Crystal record: CdHg4SeTe4 (P1)

This crystal was modelled from Zn5SeTe4 (I-4; itself made from ZnTe by substitution) by replacing Zn by Cd, then replacing 80% of the Cd by Hg in an ordered pattern.

The geometry is from r2SCAN (VASP, 450 eV cutoff). Values from PBEsol (VASP) and the machine-learned potential PET-MAD-S 1.6 follow a separate relaxation.

Computing times, on virtual CPUs of a shared Intel Xeon server
Method | k-points | One run
r2SCAN (VASP) | 5×5×5 | 4.2 min on 8 CPUs
PBEsol (VASP) | 5×5×5 | 2.9 min on 4 CPUs
SCAN (VASP) | 5×5×5 | 8.2 min on 4 CPUs
HSE06 (VASP) | 3×3×3 | 8.3 min on 16 CPUs
PET-MAD-S 1.6 | n/a | under 1 s on 1 CPU
One run is the wall time to compute the 10-atom cell from scratch, at fixed geometry with those k-points, plus any analysis of its bands, orbitals and charges, which differs between methods.

Property | Method and value
Formation energy (eV/atom) | r2SCAN gives −0.279, PBEsol gives −0.204, PET-MAD-S 1.6 gives −0.297
Volume per atom (Å³) | r2SCAN gives 34.23, PBEsol gives 33.31, PET-MAD-S 1.6 gives 34.22
Bulk modulus (GPa) | PET-MAD-S 1.6 gives 40

It has no band gap in r2SCAN.

At 0 K, PET-MAD-S 1.6 finds no imaginary vibration in a supercell of 80 atoms.

The crystal is triclinic (P1). Its primitive cell in JSON:
{"lattice_angstrom": [[-5.1307, 5.1337, 3.2504], [5.1308, -5.1323, 3.2484], [5.1308, 5.1324, -3.2482]], "species": ["Hg", "Hg", "Hg", "Hg", "Cd", "Se", "Te", "Te", "Te", "Te"], "fractional": [[0.9189, 0.3173, 0.2084], [0.5016, 0.5003, 0.9992], [0.1104, 0.7094, 0.7927], [0.2929, 0.0832, 0.4023], [0.6743, 0.8894, 0.5969], [0.249, 0.749, 0.4999], [0.8492, 0.9516, 0.3053], [0.4563, 0.1518, 0.1042], [0.0472, 0.3496, 0.8954], [0.6503, 0.5484, 0.6956]]}

Cd has 1 Se at 2.66 and 3 Te at 2.84 to 2.85 Å.